Relaxed structures: SnGe7

One point defect at a time was put into SnGe7: Ge vacancy (site 2 of 5); Sn-on-Ge antisite (site 5 of 5). The perfect cell has 32 atoms. Its lattice was held, and the atoms relaxed.

SnGe7 (Amm2), relaxed in PBEsol (GPAW):
{"group": "Amm2", "cell": {"a": 4.099, "b": 8.195, "c": 11.608}, "sites": [["Ge", "2a", 0, 0, 0.3656], ["Ge", "2a", 0, 0, 0.8758], ["Ge", "2b", 0.5, 0, 0.0007], ["Ge", "4d", 0, 0.25, 0.7499], ["Ge", "4e", 0.5, 0.2415, 0.1292], ["Sn", "2b", 0.5, 0, 0.4999]]}

A neutral Ge vacancy (site 2 of 5) in SnGe7 (Amm2), 32-atom cell, relaxed in PBEsol (GPAW):
31
Lattice="-8.1984 0 0 4.0992 -8.1954 0 0 0 11.6085" pbc="T T T"
Sn -2.05 -4.065 0.005
Ge -6.149 -0.039 0.039
Sn 2.05 -4.208 0.092
Ge -4.069 -0.086 1.467
Ge -0.03 -0.086 1.467
Ge -4.057 -4.227 1.71
Ge -0.042 -4.227 1.71
Ge -4.119 -2.095 2.984
Ge 0.019 -2.095 2.984
Ge -4.038 -6.332 3.059
Ge -0.062 -6.332 3.059
Ge 2.05 -6.121 4.346
Ge -2.05 -2.223 4.381
Ge -6.149 -1.847 4.453
Sn -2.05 -7.036 4.951
Ge -6.149 -4.033 5.814
Ge -2.05 -4.292 5.86
Sn -2.05 -0.047 5.957
Ge -3.763 -8.146 7.135
Ge -0.336 -8.146 7.135
Ge -4.108 -4.11 7.286
Ge 0.009 -4.11 7.286
Ge -4.175 -1.985 8.632
Ge 0.076 -1.985 8.632
Ge -4.085 -6.202 8.686
Ge -0.014 -6.202 8.686
Ge -2.05 -1.95 10.004
Ge 2.05 -6.29 10.097
Ge -2.05 -6.239 10.144
Ge -6.149 -2.042 10.173
Ge -2.05 -0.055 11.59

A neutral Sn-on-Ge antisite (site 5 of 5) in SnGe7 (Amm2), 32-atom cell, relaxed in PBEsol (GPAW):
{"group": "Cmm2", "cell": {"a": 8.198, "b": 16.391, "c": 11.608}, "sites": [["Ge", "2a", 0, 0, 0.6348], ["Ge", "2b", 0, 0.5, 0.1234], ["Ge", "2b", 0, 0.5, 0.6337], ["Ge", "4c", 0.25, 0.25, 0.5015], ["Ge", "4d", 0.2396, 0.5, 0.993], ["Ge", "4e", 0, 0.1245, 0.7511], ["Ge", "4e", 0, 0.131, 0.2568], ["Ge", "4e", 0, 0.2482, 0.6244], ["Ge", "4e", 0, 0.2517, 0.1346], ["Ge", "4e", 0, 0.3735, 0.747], ["Ge", "4e", 0, 0.376, 0.2496], ["Ge", "8f", 0.2473, 0.3782, 0.8688], ["Ge", "8f", 0.2476, 0.3697, 0.3729], ["Sn", "2a", 0, 0, 0.1245], ["Sn", "4c", 0.25, 0.25, 0.0003], ["Sn", "4d", 0.2494, 0, 0.5]]}
